Relaxed structures: Ag2CO3

A uniaxial stress strained Ag2CO3 along [001]. Positive strain is tensile. The atoms and the rest of the lattice relaxed, so that the only stress is the imposed one.

Ag2CO3 (P21/m), relaxed in HSE06 (VASP):
{"group": "P2_1/m", "cell": {"a": 3.407, "b": 9.687, "c": 4.97, "beta": 97.19}, "sites": [["Ag", "4f", 0.221, 0.5728, 0.2134], ["C", "2e", 0.196, 0.25, 0.2784], ["O", "2e", 0.0047, 0.25, 0.0366], ["O", "4f", 0.2897, 0.1355, 0.3988]]}

Ag2CO3 (P21/m), -1% uniaxial strain along [001], relaxed in HSE06 (VASP):
{"group": "P2_1/m", "cell": {"a": 3.427, "b": 9.703, "c": 4.925, "beta": 96.82}, "sites": [["Ag", "4f", 0.222, 0.5726, 0.2131], ["C", "2e", 0.1978, 0.25, 0.2782], ["O", "2e", 0.0061, 0.25, 0.0357], ["O", "4f", 0.2919, 0.1356, 0.399]]}

Ag2CO3 (P21/m), -1% uniaxial strain along [001], relaxed in PBEsol (VASP) (doubtful: it relaxed to a cell whose proportions differ from the given one's by over 8%):
{"group": "P2_1/m", "cell": {"a": 3.145, "b": 9.618, "c": 4.89, "beta": 95.07}, "sites": [["Ag", "4f", 0.2441, 0.5692, 0.1995], ["C", "2e", 0.1841, 0.25, 0.2836], ["O", "2e", 0.0142, 0.75, 0.9625], ["O", "4f", 0.2806, 0.1338, 0.406]]}

Ag2CO3 (P21/m), -1% uniaxial strain along [001], relaxed in r2SCAN (VASP):
{"group": "P2_1/m", "cell": {"a": 3.189, "b": 9.685, "c": 4.858, "beta": 93.16}, "sites": [["Ag", "4f", 0.2357, 0.5714, 0.201], ["C", "2e", 0.2052, 0.25, 0.2837], ["O", "2e", 0.0254, 0.25, 0.0367], ["O", "4f", 0.2943, 0.1348, 0.406]]}

Ag2CO3 (P21/m), +1% uniaxial strain along [001], relaxed in HSE06 (VASP):
{"group": "P2_1/m", "cell": {"a": 3.397, "b": 9.672, "c": 5.026, "beta": 97.86}, "sites": [["Ag", "4f", 0.2175, 0.573, 0.2146], ["C", "2e", 0.1951, 0.25, 0.2783], ["O", "2e", 0.0053, 0.25, 0.0368], ["O", "4f", 0.288, 0.1353, 0.3986]]}

Ag2CO3 (P21/m), +1% uniaxial strain along [001], relaxed in PBEsol (VASP) (doubtful: it relaxed to a cell whose proportions differ from the given one's by over 8%):
{"group": "P2_1/m", "cell": {"a": 3.119, "b": 9.565, "c": 4.989, "beta": 96.07}, "sites": [["Ag", "4f", 0.2457, 0.5696, 0.1993], ["C", "2e", 0.1806, 0.25, 0.2843], ["O", "2e", 0.0194, 0.75, 0.9595], ["O", "4f", 0.2777, 0.1332, 0.4053]]}

Ag2CO3 (P21/m), +1% uniaxial strain along [001], relaxed in r2SCAN (VASP):
{"group": "P2_1/m", "cell": {"a": 3.161, "b": 9.635, "c": 4.954, "beta": 94.17}, "sites": [["Ag", "4f", 0.2368, 0.5715, 0.2011], ["C", "2e", 0.196, 0.25, 0.2861], ["O", "2e", 0.0151, 0.25, 0.0415], ["O", "4f", 0.2852, 0.1342, 0.4073]]}

Ag2CO3 (P21/m), +2% uniaxial strain along [001], relaxed in HSE06 (VASP):
{"group": "P2_1/m", "cell": {"a": 3.387, "b": 9.661, "c": 5.076, "beta": 98.47}, "sites": [["Ag", "4f", 0.2145, 0.5732, 0.2156], ["C", "2e", 0.1938, 0.25, 0.2778], ["O", "2e", 0.0049, 0.25, 0.0368], ["O", "4f", 0.2863, 0.1352, 0.3979]]}

Ag2CO3 (P21/m), +2% uniaxial strain along [001], relaxed in PBEsol (VASP) (doubtful: it relaxed to a cell whose proportions differ from the given one's by over 8%):
{"group": "P2_1/m", "cell": {"a": 3.108, "b": 9.539, "c": 5.038, "beta": 96.63}, "sites": [["Ag", "4f", 0.2466, 0.5697, 0.1992], ["C", "2e", 0.1791, 0.25, 0.2845], ["O", "2e", 0.0225, 0.75, 0.9581], ["O", "4f", 0.2768, 0.1329, 0.4048]]}

Ag2CO3 (P21/m), +2% uniaxial strain along [001], relaxed in r2SCAN (VASP):
{"group": "P2_1/m", "cell": {"a": 3.149, "b": 9.61, "c": 5.003, "beta": 94.71}, "sites": [["Ag", "4f", 0.2372, 0.5716, 0.2012], ["C", "2e", 0.1918, 0.25, 0.2871], ["O", "2e", 0.0096, 0.25, 0.0437], ["O", "4f", 0.2813, 0.134, 0.4076]]}

Ag2CO3 (P21/m), +2% uniaxial strain along [001], other dimensions held, relaxed in HSE06 (VASP):
{"group": "P2_1/m", "cell": {"a": 3.414, "b": 9.687, "c": 5.076, "beta": 97.46}, "sites": [["Ag", "4f", 0.2079, 0.5733, 0.2169], ["C", "2e", 0.1981, 0.25, 0.2746], ["O", "2e", 0.0125, 0.25, 0.035], ["O", "4f", 0.2895, 0.1355, 0.3941]]}

Ag2CO3 (P21/m), +2% uniaxial strain along [001], other dimensions held, relaxed in PBEsol (VASP) (doubtful: it relaxed to a cell whose proportions differ from the given one's by over 8%):
{"group": "P2_1/m", "cell": {"a": 3.132, "b": 9.591, "c": 5.039, "beta": 95.68}, "sites": [["Ag", "4f", 0.2394, 0.5695, 0.2002], ["C", "2e", 0.183, 0.25, 0.2804], ["O", "2e", 0.014, 0.75, 0.9614], ["O", "4f", 0.2791, 0.1335, 0.4005]]}

Ag2CO3 (P21/m), +2% uniaxial strain along [001], other dimensions held, relaxed in r2SCAN (VASP):
{"group": "P2_1/m", "cell": {"a": 3.175, "b": 9.66, "c": 5.005, "beta": 93.77}, "sites": [["Ag", "4f", 0.2309, 0.5716, 0.2023], ["C", "2e", 0.1977, 0.25, 0.2829], ["O", "2e", 0.0197, 0.25, 0.0404], ["O", "4f", 0.2858, 0.1345, 0.4031]]}
